Relaxed structures: Ti3InN2

One point defect at a time was put into Ti3InN2: Ti vacancy (6-fold site); In vacancy; Ti interstitial. The perfect cell has 48 atoms. Its lattice was held, and the atoms relaxed.

Ti3InN2 (P63/mmc), relaxed in r2SCAN+D3(BJ):
{"group": "P6_3/mmc", "cell": {"a": 3.036, "c": 18.753}, "sites": [["In", "2b", 0, 0, 0.25], ["N", "4f", "1/3", "2/3", 0.0659], ["Ti", "2a", 0, 0, 0], ["Ti", "4f", "1/3", "2/3", 0.6231]]}

A neutral Ti vacancy (6-fold site) in Ti3InN2 (P63/mmc), 48-atom cell, relaxed in r2SCAN:
{"group": "P-3m1", "cell": {"a": 6.104, "c": 18.849}, "sites": [["In", "2c", 0, 0, 0.2487], ["In", "6i", 0.0026, 0.5013, 0.2492], ["N", "2d", "1/3", "2/3", 0.0645], ["N", "2d", "1/3", "2/3", 0.4338], ["N", "6i", 0.1669, 0.3337, 0.5661], ["N", "6i", 0.1727, 0.3454, 0.9323], ["Ti", "1b", 0, 0, 0.5], ["Ti", "2d", "1/3", "2/3", 0.6232], ["Ti", "2d", "1/3", "2/3", 0.8751], ["Ti", "3e", 0, 0.5, 0], ["Ti", "3f", 0, 0.5, 0.5], ["Ti", "6i", 0.1627, 0.3254, 0.1183], ["Ti", "6i", 0.1665, 0.333, 0.3774]]}

A neutral Ti vacancy (6-fold site) in Ti3InN2 (P63/mmc), 48-atom cell, relaxed in PBEsol:
{"group": "P-3m1", "cell": {"a": 6.068, "c": 18.684}, "sites": [["In", "2c", 0, 0, 0.2487], ["In", "6i", 0.0023, 0.5011, 0.2491], ["N", "2d", "1/3", "2/3", 0.0647], ["N", "2d", "1/3", "2/3", 0.4337], ["N", "6i", 0.1668, 0.3337, 0.5662], ["N", "6i", 0.1716, 0.3432, 0.9327], ["Ti", "1b", 0, 0, 0.5], ["Ti", "2d", "1/3", "2/3", 0.6227], ["Ti", "2d", "1/3", "2/3", 0.8759], ["Ti", "3e", 0, 0.5, 0], ["Ti", "3f", 0, 0.5, 0.5], ["Ti", "6i", 0.1632, 0.3263, 0.1182], ["Ti", "6i", 0.1665, 0.3331, 0.3777]]}

A neutral Ti vacancy (6-fold site) in Ti3InN2 (P63/mmc), 48-atom cell, relaxed in r2SCAN+D3(BJ):
{"group": "P-3m1", "cell": {"a": 6.072, "c": 18.753}, "sites": [["In", "2c", 0, 0, 0.2486], ["In", "6i", 0.0026, 0.5013, 0.2491], ["N", "2d", "1/3", "2/3", 0.0646], ["N", "2d", "1/3", "2/3", 0.4338], ["N", "6i", 0.1669, 0.3338, 0.5662], ["N", "6i", 0.1724, 0.3447, 0.9324], ["Ti", "1b", 0, 0, 0.5], ["Ti", "2d", "1/3", "2/3", 0.6238], ["Ti", "2d", "1/3", "2/3", 0.8749], ["Ti", "3e", 0, 0.5, 0], ["Ti", "3f", 0, 0.5, 0.5], ["Ti", "6i", 0.1628, 0.3256, 0.1187], ["Ti", "6i", 0.1665, 0.333, 0.3769]]}

A neutral In vacancy in Ti3InN2 (P63/mmc), 48-atom cell, relaxed in r2SCAN:
{"group": "P-6m2", "cell": {"a": 6.104, "c": 18.849}, "sites": [["In", "1b", 0, 0, 0.5], ["In", "3j", 0.5002, 0.0004, 0], ["In", "3k", 0.5001, 0.0002, 0.5], ["N", "2h", "1/3", "2/3", 0.1804], ["N", "2i", "2/3", "1/3", 0.3151], ["N", "6n", 0.1665, 0.3329, 0.3156], ["N", "6n", 0.335, 0.1675, 0.1833], ["Ti", "2g", 0, 0, 0.2486], ["Ti", "2h", "1/3", "2/3", 0.3711], ["Ti", "2i", "2/3", "1/3", 0.1273], ["Ti", "6n", 0.1645, 0.329, 0.1276], ["Ti", "6n", 0.333, 0.1665, 0.3718], ["Ti", "6n", 0.5009, 0.0017, 0.2496]]}

A neutral In vacancy in Ti3InN2 (P63/mmc), 48-atom cell, relaxed in PBEsol:
{"group": "P-6m2", "cell": {"a": 6.068, "c": 18.684}, "sites": [["In", "1f", "2/3", "1/3", 0.5], ["In", "3j", 0.1671, 0.3342, 0], ["In", "3k", 0.1667, 0.3335, 0.5], ["N", "2g", 0, 0, 0.1806], ["N", "2h", "1/3", "2/3", 0.3153], ["N", "6n", 0.0009, 0.5004, 0.1829], ["N", "6n", 0.3337, 0.1669, 0.3156], ["Ti", "2g", 0, 0, 0.3708], ["Ti", "2h", "1/3", "2/3", 0.1278], ["Ti", "2i", "2/3", "1/3", 0.2487], ["Ti", "6n", 0.1674, 0.3348, 0.2494], ["Ti", "6n", 0.3354, 0.1677, 0.1278], ["Ti", "6n", 0.5002, 0.0003, 0.3714]]}

A neutral In vacancy in Ti3InN2 (P63/mmc), 48-atom cell, relaxed in r2SCAN+D3(BJ):
{"group": "P-6m2", "cell": {"a": 6.072, "c": 18.753}, "sites": [["In", "1b", 0, 0, 0.5], ["In", "3j", 0.5002, 0.0005, 0], ["In", "3k", 0.5001, 0.0002, 0.5], ["N", "2h", "1/3", "2/3", 0.1802], ["N", "2i", "2/3", "1/3", 0.3151], ["N", "6n", 0.1665, 0.3329, 0.3156], ["N", "6n", 0.3349, 0.1675, 0.1831], ["Ti", "2g", 0, 0, 0.2485], ["Ti", "2h", "1/3", "2/3", 0.3715], ["Ti", "2i", "2/3", "1/3", 0.1268], ["Ti", "6n", 0.1643, 0.3286, 0.1268], ["Ti", "6n", 0.3331, 0.1665, 0.3722], ["Ti", "6n", 0.5008, 0.0016, 0.2495]]}

A neutral Ti interstitial in Ti3InN2 (P63/mmc), 48-atom cell, relaxed in r2SCAN:
{"group": "P3m1", "cell": {"a": 6.104, "c": 18.849}, "sites": [["In", "1b", "1/3", "2/3", 0.249], ["In", "1b", "1/3", "2/3", 0.74], ["In", "3d", 0.3334, 0.1667, 0.2489], ["In", "3d", 0.3687, 0.1844, 0.7699], ["N", "1a", 0, 0, 0.5606], ["N", "1a", 0, 0, 0.9391], ["N", "1c", "2/3", "1/3", 0.0705], ["N", "1c", "2/3", "1/3", 0.4279], ["N", "3d", 0.0048, 0.5024, 0.9422], ["N", "3d", 0.1665, 0.333, 0.0706], ["N", "3d", 0.1665, 0.3331, 0.4269], ["N", "3d", 0.5081, 0.0162, 0.5559], ["Ti", "1a", 0, 0, 0.1259], ["Ti", "1a", 0, 0, 0.3727], ["Ti", "1a", 0, 0, 0.6887], ["Ti", "1b", "1/3", "2/3", 0.0061], ["Ti", "1b", "1/3", "2/3", 0.4908], ["Ti", "1c", "2/3", "1/3", 0.6234], ["Ti", "1c", "2/3", "1/3", 0.8925], ["Ti", "3d", 0.0002, 0.5001, 0.3719], ["Ti", "3d", 0.0003, 0.5001, 0.1257], ["Ti", "3d", 0.1681, 0.3361, 0.8842], ["Ti", "3d", 0.1763, 0.3526, 0.606], ["Ti", "3d", 0.3293, 0.1646, 0.0062], ["Ti", "3d", 0.3391, 0.1695, 0.491]]}

A neutral Ti interstitial in Ti3InN2 (P63/mmc), 48-atom cell, relaxed in PBEsol:
{"group": "P3m1", "cell": {"a": 6.068, "c": 18.684}, "sites": [["In", "1b", "1/3", "2/3", 0.2489], ["In", "1b", "1/3", "2/3", 0.7407], ["In", "3d", 0.3334, 0.1667, 0.2488], ["In", "3d", 0.3677, 0.1838, 0.7699], ["N", "1a", 0, 0, 0.561], ["N", "1a", 0, 0, 0.939], ["N", "1c", "2/3", "1/3", 0.0705], ["N", "1c", "2/3", "1/3", 0.4278], ["N", "3d", 0.0045, 0.5023, 0.942], ["N", "3d", 0.1665, 0.333, 0.0708], ["N", "3d", 0.1666, 0.3332, 0.4269], ["N", "3d", 0.5079, 0.0158, 0.556], ["Ti", "1a", 0, 0, 0.1255], ["Ti", "1a", 0, 0, 0.3729], ["Ti", "1a", 0, 0, 0.6873], ["Ti", "1b", "1/3", "2/3", 0.0061], ["Ti", "1b", "1/3", "2/3", 0.4908], ["Ti", "1c", "2/3", "1/3", 0.6223], ["Ti", "1c", "2/3", "1/3", 0.8925], ["Ti", "3d", 0.0001, 0.5001, 0.372], ["Ti", "3d", 0.0002, 0.5001, 0.1254], ["Ti", "3d", 0.1679, 0.3359, 0.8848], ["Ti", "3d", 0.1765, 0.353, 0.6063], ["Ti", "3d", 0.3295, 0.1648, 0.0062], ["Ti", "3d", 0.3384, 0.1692, 0.4911]]}

A neutral Ti interstitial in Ti3InN2 (P63/mmc), 48-atom cell, relaxed in r2SCAN+D3(BJ):
{"group": "P3m1", "cell": {"a": 6.072, "c": 18.753}, "sites": [["In", "1b", "1/3", "2/3", 0.2491], ["In", "1b", "1/3", "2/3", 0.7409], ["In", "3d", 0.3334, 0.1667, 0.249], ["In", "3d", 0.3691, 0.1845, 0.7692], ["N", "1a", 0, 0, 0.561], ["N", "1a", 0, 0, 0.9388], ["N", "1c", "2/3", "1/3", 0.0704], ["N", "1c", "2/3", "1/3", 0.4282], ["N", "3d", 0.005, 0.5025, 0.9418], ["N", "3d", 0.1665, 0.333, 0.0705], ["N", "3d", 0.1666, 0.3332, 0.4271], ["N", "3d", 0.5081, 0.0162, 0.5563], ["Ti", "1a", 0, 0, 0.1263], ["Ti", "1a", 0, 0, 0.3724], ["Ti", "1a", 0, 0, 0.6885], ["Ti", "1b", "1/3", "2/3", 0.0059], ["Ti", "1b", "1/3", "2/3", 0.4914], ["Ti", "1c", "2/3", "1/3", 0.624], ["Ti", "1c", "2/3", "1/3", 0.8917], ["Ti", "3d", 0.0002, 0.5001, 0.3717], ["Ti", "3d", 0.0002, 0.5001, 0.1261], ["Ti", "3d", 0.1681, 0.3362, 0.8832], ["Ti", "3d", 0.1766, 0.3533, 0.6071], ["Ti", "3d", 0.3292, 0.1646, 0.0059], ["Ti", "3d", 0.3386, 0.1693, 0.4914]]}
